Relaxed structures: W3ZrSe8

A uniaxial stress strained W3ZrSe8 along [001]. Positive strain is tensile. Indices refer to the conventional cell of the ordered crystal (Pmm2). On the hexagonal axes of the simpler crystal in which Zr and W aren't told apart, [001] is of the type <10-10>. The atoms and the rest of the lattice relaxed, so that the only stress is the imposed one.

W3ZrSe8 (Pmm2), -1% uniaxial strain along [001], relaxed in PBE+D3(BJ) (GPAW):
{"group": "Pmm2", "cell": {"a": 3.356, "b": 12.712, "c": 5.787}, "sites": [["Se", "2g", 0, 0.1411, 0.3399], ["Se", "2g", 0, 0.3696, 0.6681], ["Se", "2h", 0.5, 0.1304, 0.8206], ["Se", "2h", 0.5, 0.3696, 0.1677], ["W", "1a", 0, 0, 0.6565], ["W", "1b", 0, 0.5, 0.3343], ["W", "1d", 0.5, 0.5, 0.8342], ["Zr", "1c", 0.5, 0, 0.1821]]}

W3ZrSe8 (Pmm2), -0.5% uniaxial strain along [001], relaxed in PBE+D3(BJ) (GPAW):
{"group": "Pmm2", "cell": {"a": 3.353, "b": 12.703, "c": 5.816}, "sites": [["Se", "2g", 0, 0.141, 0.3408], ["Se", "2g", 0, 0.3696, 0.6674], ["Se", "2h", 0.5, 0.1303, 0.8212], ["Se", "2h", 0.5, 0.3697, 0.1671], ["W", "1a", 0, 0, 0.6565], ["W", "1b", 0, 0.5, 0.3341], ["W", "1d", 0.5, 0.5, 0.834], ["Zr", "1c", 0.5, 0, 0.1823]]}

W3ZrSe8 (Pmm2), +0.5% uniaxial strain along [001], relaxed in PBE+D3(BJ) (GPAW):
{"group": "Pmm2", "cell": {"a": 3.346, "b": 12.683, "c": 5.874}, "sites": [["Se", "2g", 0, 0.1408, 0.3425], ["Se", "2g", 0, 0.3698, 0.6663], ["Se", "2h", 0.5, 0.1301, 0.8222], ["Se", "2h", 0.5, 0.3699, 0.1659], ["W", "1a", 0, 0, 0.6564], ["W", "1b", 0, 0.5, 0.3337], ["W", "1d", 0.5, 0.5, 0.8336], ["Zr", "1c", 0.5, 0, 0.1826]]}

W3ZrSe8 (Pmm2), +1% uniaxial strain along [001], relaxed in PBE+D3(BJ) (GPAW):
{"group": "Pmm2", "cell": {"a": 3.343, "b": 12.673, "c": 5.903}, "sites": [["Se", "2g", 0, 0.1407, 0.3433], ["Se", "2g", 0, 0.3699, 0.6657], ["Se", "2h", 0.5, 0.13, 0.8226], ["Se", "2h", 0.5, 0.37, 0.1653], ["W", "1a", 0, 0, 0.6564], ["W", "1b", 0, 0.5, 0.3335], ["W", "1d", 0.5, 0.5, 0.8334], ["Zr", "1c", 0.5, 0, 0.1827]]}

W3ZrSe8 (Pmm2), +1% uniaxial strain along [001], other dimensions held, relaxed in PBE+D3(BJ) (GPAW):
{"group": "Pmm2", "cell": {"a": 3.349, "b": 12.692, "c": 5.903}, "sites": [["Se", "2g", 0, 0.1404, 0.3431], ["Se", "2g", 0, 0.3702, 0.6659], ["Se", "2h", 0.5, 0.1298, 0.8224], ["Se", "2h", 0.5, 0.3702, 0.1655], ["W", "1a", 0, 0, 0.6563], ["W", "1b", 0, 0.5, 0.3336], ["W", "1d", 0.5, 0.5, 0.8335], ["Zr", "1c", 0.5, 0, 0.1828]]}
